Relaxed structures: V4MnAl

In V4MnAl, one V atom in 16 (next to 4 Al, 1 Mn and 9 V) was replaced by Ti, Zr or Nb. All runs used one cell of 24 atoms, in which the atoms and the lattice relaxed.

V4MnAl (P4/mmm), relaxed in r2SCAN+SOC:
{"group": "P4/mmm", "cell": {"a": 2.972, "c": 8.848}, "sites": [["Al", "1d", 0.5, 0.5, 0.5], ["Mn", "1a", 0, 0, 0], ["V", "2g", 0, 0, 0.3183], ["V", "2h", 0.5, 0.5, 0.1594]]}

V4MnAl (P4/mmm), relaxed in HSE03:
{"group": "P4/mmm", "cell": {"a": 2.958, "c": 8.822}, "sites": [["Al", "1d", 0.5, 0.5, 0.5], ["Mn", "1a", 0, 0, 0], ["V", "2g", 0, 0, 0.3191], ["V", "2h", 0.5, 0.5, 0.1583]]}

V4MnAl (P4/mmm), relaxed in HSE06:
{"group": "P4/mmm", "cell": {"a": 2.96, "c": 8.794}, "sites": [["Al", "1d", 0.5, 0.5, 0.5], ["Mn", "1a", 0, 0, 0], ["V", "2g", 0, 0, 0.3197], ["V", "2h", 0.5, 0.5, 0.1587]]}

Ti substituting for V (next to 4 Al, 1 Mn and 9 V) in V4MnAl (P4/mmm), 1 in 16, relaxed in r2SCAN:
{"group": "I4mm", "cell": {"a": 5.929, "c": 17.986}, "sites": [["Al", "8c", 0.2385, 0.2385, 0.7524], ["Mn", "2a", 0, 0, 0.0013], ["Mn", "2a", 0, 0, 0.4987], ["Mn", "4b", 0, 0.5, 0.4992], ["Ti", "2a", 0, 0, 0.1645], ["V", "2a", 0, 0, 0.3369], ["V", "2a", 0, 0, 0.655], ["V", "2a", 0, 0, 0.8474], ["V", "4b", 0, 0.5, 0.1586], ["V", "4b", 0, 0.5, 0.3413], ["V", "8c", 0.2487, 0.2487, 0.577], ["V", "8c", 0.2494, 0.2494, 0.4202]]}

Ti substituting for V (next to 4 Al, 1 Mn and 9 V) in V4MnAl (P4/mmm), 1 in 16, relaxed in PBEsol:
{"group": "I4mm", "cell": {"a": 5.906, "c": 17.797}, "sites": [["Al", "8c", 0.2387, 0.2387, 0.7521], ["Mn", "2a", 0, 0, 0.0016], ["Mn", "2a", 0, 0, 0.4987], ["Mn", "4b", 0, 0.5, 0.4993], ["Ti", "2a", 0, 0, 0.1643], ["V", "2a", 0, 0, 0.3372], ["V", "2a", 0, 0, 0.6538], ["V", "2a", 0, 0, 0.848], ["V", "4b", 0, 0.5, 0.1578], ["V", "4b", 0, 0.5, 0.3419], ["V", "8c", 0.249, 0.249, 0.5777], ["V", "8c", 0.2491, 0.2491, 0.4198]]}

Ti substituting for V (next to 4 Al, 1 Mn and 9 V) in V4MnAl (P4/mmm), 1 in 16, relaxed in r2SCAN+SOC:
{"group": "I4mm", "cell": {"a": 5.929, "c": 17.985}, "sites": [["Al", "8c", 0.2386, 0.2386, 0.7524], ["Mn", "2a", 0, 0, 0.0013], ["Mn", "2a", 0, 0, 0.4987], ["Mn", "4b", 0, 0.5, 0.4992], ["Ti", "2a", 0, 0, 0.1646], ["V", "2a", 0, 0, 0.3369], ["V", "2a", 0, 0, 0.655], ["V", "2a", 0, 0, 0.8473], ["V", "4b", 0, 0.5, 0.1586], ["V", "4b", 0, 0.5, 0.3413], ["V", "8c", 0.2488, 0.2488, 0.577], ["V", "8c", 0.2494, 0.2494, 0.4202]]}

Ti substituting for V (next to 4 Al, 1 Mn and 9 V) in V4MnAl (P4/mmm), 1 in 16, relaxed in HSE03:
{"group": "I4mm", "cell": {"a": 5.86, "c": 18.238}, "sites": [["Al", "8c", 0.2383, 0.2383, 0.7533], ["Mn", "2a", 0, 0, 0.0011], ["Mn", "2a", 0, 0, 0.4983], ["Mn", "4b", 0, 0.5, 0.4989], ["Ti", "2a", 0, 0, 0.1641], ["V", "2a", 0, 0, 0.3376], ["V", "2a", 0, 0, 0.6558], ["V", "2a", 0, 0, 0.8487], ["V", "4b", 0, 0.5, 0.1583], ["V", "4b", 0, 0.5, 0.3421], ["V", "8c", 0.2487, 0.2487, 0.5744], ["V", "8c", 0.2497, 0.2497, 0.9212]]}

Ti substituting for V (next to 4 Al, 1 Mn and 9 V) in V4MnAl (P4/mmm), 1 in 16, relaxed in HSE06:
{"group": "I4mm", "cell": {"a": 5.864, "c": 18.179}, "sites": [["Al", "8c", 0.2382, 0.2382, 0.7535], ["Mn", "2a", 0, 0, 0.0012], ["Mn", "2a", 0, 0, 0.4982], ["Mn", "4b", 0, 0.5, 0.4988], ["Ti", "2a", 0, 0, 0.1643], ["V", "2a", 0, 0, 0.3376], ["V", "2a", 0, 0, 0.6562], ["V", "2a", 0, 0, 0.8488], ["V", "4b", 0, 0.5, 0.1586], ["V", "4b", 0, 0.5, 0.342], ["V", "8c", 0.2487, 0.2487, 0.5743], ["V", "8c", 0.2497, 0.2497, 0.9209]]}

Zr substituting for V (next to 4 Al, 1 Mn and 9 V) in V4MnAl (P4/mmm), 1 in 16, relaxed in r2SCAN:
{"group": "I4mm", "cell": {"a": 5.924, "c": 18.384}, "sites": [["Al", "8c", 0.2313, 0.2313, 0.7562], ["Mn", "2a", 0, 0, 0.0001], ["Mn", "2a", 0, 0, 0.4974], ["Mn", "4b", 0, 0.5, 0.4979], ["V", "2a", 0, 0, 0.3375], ["V", "2a", 0, 0, 0.6545], ["V", "2a", 0, 0, 0.8511], ["V", "4b", 0, 0.5, 0.1579], ["V", "4b", 0, 0.5, 0.3425], ["V", "8c", 0.2468, 0.2468, 0.5728], ["V", "8c", 0.2493, 0.2493, 0.4199], ["Zr", "2a", 0, 0, 0.1672]]}

Zr substituting for V (next to 4 Al, 1 Mn and 9 V) in V4MnAl (P4/mmm), 1 in 16, relaxed in PBEsol:
{"group": "I4mm", "cell": {"a": 5.916, "c": 18.078}, "sites": [["Al", "8c", 0.231, 0.231, 0.7554], ["Mn", "2a", 0, 0, 0.0008], ["Mn", "2a", 0, 0, 0.4977], ["Mn", "4b", 0, 0.5, 0.4984], ["V", "2a", 0, 0, 0.3371], ["V", "2a", 0, 0, 0.6526], ["V", "2a", 0, 0, 0.8517], ["V", "4b", 0, 0.5, 0.1571], ["V", "4b", 0, 0.5, 0.3427], ["V", "8c", 0.2467, 0.2467, 0.5743], ["V", "8c", 0.2487, 0.2487, 0.4194], ["Zr", "2a", 0, 0, 0.1675]]}

Zr substituting for V (next to 4 Al, 1 Mn and 9 V) in V4MnAl (P4/mmm), 1 in 16, relaxed in r2SCAN+SOC:
{"group": "I4mm", "cell": {"a": 5.924, "c": 18.39}, "sites": [["Al", "8c", 0.2314, 0.2314, 0.7562], ["Mn", "2a", 0, 0, 0.0001], ["Mn", "2a", 0, 0, 0.4975], ["Mn", "4b", 0, 0.5, 0.4979], ["V", "2a", 0, 0, 0.3376], ["V", "2a", 0, 0, 0.6547], ["V", "2a", 0, 0, 0.8509], ["V", "4b", 0, 0.5, 0.1579], ["V", "4b", 0, 0.5, 0.3425], ["V", "8c", 0.2467, 0.2467, 0.5727], ["V", "8c", 0.2493, 0.2493, 0.4199], ["Zr", "2a", 0, 0, 0.1672]]}

Zr substituting for V (next to 4 Al, 1 Mn and 9 V) in V4MnAl (P4/mmm), 1 in 16, relaxed in HSE03:
{"group": "I4mm", "cell": {"a": 5.859, "c": 18.648}, "sites": [["Al", "8c", 0.2315, 0.2315, 0.7574], ["Mn", "2a", 0, 0, 0], ["Mn", "2a", 0, 0, 0.497], ["Mn", "4b", 0, 0.5, 0.4976], ["V", "2a", 0, 0, 0.339], ["V", "2a", 0, 0, 0.6555], ["V", "2a", 0, 0, 0.8518], ["V", "4b", 0, 0.5, 0.1574], ["V", "4b", 0, 0.5, 0.3435], ["V", "8c", 0.2471, 0.2471, 0.57], ["V", "8c", 0.2493, 0.2493, 0.9207], ["Zr", "2a", 0, 0, 0.167]]}

Zr substituting for V (next to 4 Al, 1 Mn and 9 V) in V4MnAl (P4/mmm), 1 in 16, relaxed in HSE06:
{"group": "I4mm", "cell": {"a": 5.859, "c": 18.616}, "sites": [["Al", "8c", 0.2311, 0.2311, 0.7576], ["Mn", "2a", 0, 0, 0.0002], ["Mn", "2a", 0, 0, 0.4969], ["Mn", "4b", 0, 0.5, 0.4976], ["V", "2a", 0, 0, 0.3388], ["V", "2a", 0, 0, 0.6554], ["V", "2a", 0, 0, 0.8521], ["V", "4b", 0, 0.5, 0.1576], ["V", "4b", 0, 0.5, 0.3434], ["V", "8c", 0.2473, 0.2473, 0.5699], ["V", "8c", 0.2491, 0.2491, 0.9205], ["Zr", "2a", 0, 0, 0.1674]]}

Nb substituting for V (next to 4 Al, 1 Mn and 9 V) in V4MnAl (P4/mmm), 1 in 16, relaxed in r2SCAN:
{"group": "I4mm", "cell": {"a": 5.975, "c": 17.811}, "sites": [["Al", "8c", 0.2326, 0.2326, 0.7527], ["Mn", "2a", 0, 0, 0.0011], ["Mn", "2a", 0, 0, 0.4974], ["Mn", "4b", 0, 0.5, 0.4994], ["Nb", "2a", 0, 0, 0.1691], ["V", "2a", 0, 0, 0.3342], ["V", "2a", 0, 0, 0.6515], ["V", "2a", 0, 0, 0.8499], ["V", "4b", 0, 0.5, 0.1592], ["V", "4b", 0, 0.5, 0.3408], ["V", "8c", 0.2483, 0.2483, 0.4195], ["V", "8c", 0.2484, 0.2484, 0.5773]]}

Nb substituting for V (next to 4 Al, 1 Mn and 9 V) in V4MnAl (P4/mmm), 1 in 16, relaxed in PBEsol:
{"group": "I4mm", "cell": {"a": 5.939, "c": 17.706}, "sites": [["Al", "8c", 0.2329, 0.2329, 0.7526], ["Mn", "2a", 0, 0, 0.0014], ["Mn", "2a", 0, 0, 0.4973], ["Mn", "4b", 0, 0.5, 0.4995], ["Nb", "2a", 0, 0, 0.1687], ["V", "2a", 0, 0, 0.3344], ["V", "2a", 0, 0, 0.6506], ["V", "2a", 0, 0, 0.8507], ["V", "4b", 0, 0.5, 0.1582], ["V", "4b", 0, 0.5, 0.3417], ["V", "8c", 0.2479, 0.2479, 0.4193], ["V", "8c", 0.2488, 0.2488, 0.5776]]}

Nb substituting for V (next to 4 Al, 1 Mn and 9 V) in V4MnAl (P4/mmm), 1 in 16, relaxed in r2SCAN+SOC:
{"group": "I4mm", "cell": {"a": 5.972, "c": 17.829}, "sites": [["Al", "8c", 0.2327, 0.2327, 0.7527], ["Mn", "2a", 0, 0, 0.0011], ["Mn", "2a", 0, 0, 0.4974], ["Mn", "4b", 0, 0.5, 0.4994], ["Nb", "2a", 0, 0, 0.169], ["V", "2a", 0, 0, 0.3343], ["V", "2a", 0, 0, 0.6516], ["V", "2a", 0, 0, 0.8498], ["V", "4b", 0, 0.5, 0.1591], ["V", "4b", 0, 0.5, 0.3408], ["V", "8c", 0.2483, 0.2483, 0.4196], ["V", "8c", 0.2485, 0.2485, 0.5772]]}

Nb substituting for V (next to 4 Al, 1 Mn and 9 V) in V4MnAl (P4/mmm), 1 in 16, relaxed in HSE03:
{"group": "I4mm", "cell": {"a": 5.868, "c": 18.308}, "sites": [["Al", "8c", 0.2349, 0.2349, 0.7543], ["Mn", "2a", 0, 0, 0.0008], ["Mn", "2a", 0, 0, 0.4974], ["Mn", "4b", 0, 0.5, 0.4989], ["Nb", "2a", 0, 0, 0.1668], ["V", "2a", 0, 0, 0.3377], ["V", "2a", 0, 0, 0.6537], ["V", "2a", 0, 0, 0.8497], ["V", "4b", 0, 0.5, 0.1585], ["V", "4b", 0, 0.5, 0.3433], ["V", "8c", 0.2477, 0.2477, 0.573], ["V", "8c", 0.2498, 0.2498, 0.9208]]}

Nb substituting for V (next to 4 Al, 1 Mn and 9 V) in V4MnAl (P4/mmm), 1 in 16, relaxed in HSE06:
{"group": "I4mm", "cell": {"a": 5.874, "c": 18.237}, "sites": [["Al", "8c", 0.2345, 0.2345, 0.7545], ["Mn", "2a", 0, 0, 0.0009], ["Mn", "2a", 0, 0, 0.4972], ["Mn", "4b", 0, 0.5, 0.4989], ["Nb", "2a", 0, 0, 0.1671], ["V", "2a", 0, 0, 0.3377], ["V", "2a", 0, 0, 0.6539], ["V", "2a", 0, 0, 0.8498], ["V", "4b", 0, 0.5, 0.1591], ["V", "4b", 0, 0.5, 0.343], ["V", "8c", 0.2478, 0.2478, 0.573], ["V", "8c", 0.2498, 0.2498, 0.9204]]}
